Monoclinic PdAuZn10 from first principles

This crystal was built from PdZn5 (Cmmm) by replacing 50% of the Pd by Pt in an ordered pattern, then replacing Pt by Au.

We optimised the atoms and lattice with plane-wave r2SCAN in our DFT code, keeping the symmetry. For comparison we relaxed it with the hybrid HSE06 (our DFT code), PBEsol (our DFT code) and the machine-learned potential PET-OMat-S.

Computing times, on virtual CPUs of a shared AMD EPYC server
Method | k-points | One run
r2SCAN (our DFT code) | 6×6×5 | 85 s on 1 CPU
PBEsol (our DFT code) | 6×6×5 | 48 s on 1 CPU
rMS-RPBEl (VASP) | 6×6×5 | not given
r2SCAN (our DFT code, second run) | 6×6×5 | 50 s on 1 CPU
HISS (our DFT code) | 6×6×5 | 71 s on 6 CPUs
HSE06 (our DFT code) | 6×6×5 | 71 s on 6 CPUs
PET-OMat-S | n/a | under 1 s on 1 CPU
One run is the wall time to compute the 12-atom cell from scratch, at fixed geometry with those k-points, plus any analysis of its bands, orbitals and charges, which differs between methods.

HSE06 tends to make a metal's bands too wide and its moments too large, so a GGA is often nearer to measurement. The density of states is a broadened average over interpolated bands, and can be 20% or more from the value at the Fermi level itself.

Property | r2SCAN | HSE06 | PBEsol | PET-OMat-S
Formation energy (eV/atom) | −0.151 | −0.184 | −0.153 | −0.154
Volume per atom (Å³) | 14.21 | 14.74 | 14.01 | 14.99
Bulk modulus (GPa) | n/a | n/a | 115 | 85
Density of states within 0.4 eV of E_F (states/eV per atom) | 0.21 | 0.19 | 0.22 | n/a
Highest phonon at Γ (cm⁻¹) | 207 | 197 | 210 | 187

It has no band gap in r2SCAN. It has none in HISS or HSE06 either.

At 0 K, r2SCAN finds no imaginary vibration at the zone centre.

The crystal is monoclinic, C2/m (No. 12), with a = 7.775 Å, b = 7.343 Å, c = 6.279 Å, β = 107.9°. Its sites are Zn 4e (1/4, 1/4, 0), 4i (0.170, 0, 0.664), 4i (0.336, 0, 0.329), 8j (0.085, 0.253, 0.342); Au 2a (0, 0, 0); Pd 2b (0, 1/2, 0).